Relaxed structures: EuH2

Films of EuH2 with (010) faces were cut to different thicknesses. Each has the bulk's composition, and bare surfaces. The in-plane lattice was held at the bulk's, and all atoms relaxed.

EuH2 (Pnma), spin-polarized, relaxed in PBEsol (VASP):
{"group": "Pnma", "cell": {"a": 5.932, "b": 3.628, "c": 6.902}, "sites": [["Eu", "4c", 0.2443, 0.25, 0.8853], ["H", "4c", 0.0327, 0.75, 0.6865], ["H", "4c", 0.1432, 0.75, 0.0686]]}

The (010) surface of EuH2 (Pnma), 3.6 Å film, spin-polarized, relaxed in PBEsol (VASP):
12
Lattice="6.9016 0 0 0 5.9319 0 0 0 14.8138" pbc="T T F"
H 4.188 2.022 6.159
H 6.164 4.988 6.159
Eu 6.448 1.41 6.678
Eu 3.904 4.376 6.678
H 1.529 2.879 6.777
H 1.922 5.845 6.777
H 4.98 0.087 8.037
H 5.373 3.053 8.037
Eu 2.997 1.556 8.136
Eu 0.453 4.522 8.136
H 0.738 0.944 8.655
H 2.713 3.91 8.655

The (010) surface of EuH2 (Pnma), 5.4 Å film, spin-polarized, relaxed in PBEsol (VASP):
18
Lattice="6.9016 0 0 0 5.9319 0 0 0 16.6277" pbc="T T F"
H 4.145 2.059 6.257
H 6.207 5.025 6.257
Eu 6.392 1.464 6.522
Eu 3.96 4.43 6.522
H 1.427 2.836 6.812
H 2.024 5.802 6.812
H 4.861 0.086 8.314
H 0.563 0.88 8.314
Eu 2.804 1.551 8.314
H 5.491 3.051 8.314
H 2.888 3.846 8.314
Eu 0.647 4.517 8.314
H 1.427 2.836 9.816
H 2.024 5.802 9.816
Eu 6.392 1.464 10.105
Eu 3.96 4.43 10.105
H 4.145 2.059 10.371
H 6.207 5.025 10.371

The (010) surface of EuH2 (Pnma), 7.3 Å film, spin-polarized, relaxed in PBEsol (VASP):
24
Lattice="6.9016 0 0 0 5.9319 0 0 0 18.4415" pbc="T T F"
H 4.138 2.042 6.255
H 6.214 5.008 6.255
Eu 6.37 1.432 6.555
Eu 3.982 4.398 6.555
H 1.43 2.799 6.734
H 2.021 5.765 6.734
Eu 2.765 1.52 8.22
Eu 0.686 4.486 8.22
H 4.811 0.108 8.278
H 5.542 3.074 8.278
H 0.547 0.871 8.391
H 2.904 3.837 8.391
H 3.998 2.095 10.05
H 6.354 5.061 10.05
Eu 6.216 1.446 10.222
H 1.36 2.858 10.163
Eu 4.137 4.412 10.222
H 2.091 5.824 10.163
H 4.881 0.167 11.707
H 5.472 3.133 11.707
Eu 2.919 1.534 11.887
Eu 0.531 4.5 11.887
H 0.687 0.924 12.187
H 2.764 3.89 12.187
